Relaxed structures: NbN

The crystal structure of NbN was changed from rocksalt to zinc blende, WC type or P63mc. The composition was held, and the atoms and the lattice relaxed within each structure's symmetry.

NbN (F-43m), relaxed in PBE (GPAW):
{"group": "F-43m", "cell": {"a": 4.753}, "sites": [["N", "4d", 0.25, 0.25, 0.75], ["Nb", "4a", 0, 0, 0]]}

NbN (P63mc), unstable to distortion according to a learned potential, relaxed in PBE (GPAW):
{"group": "P6_3mc", "cell": {"a": 3.183, "c": 5.996}, "sites": [["N", "2b", "1/3", "2/3", 0.3575], ["Nb", "2b", "1/3", "2/3", 0.0275]]}
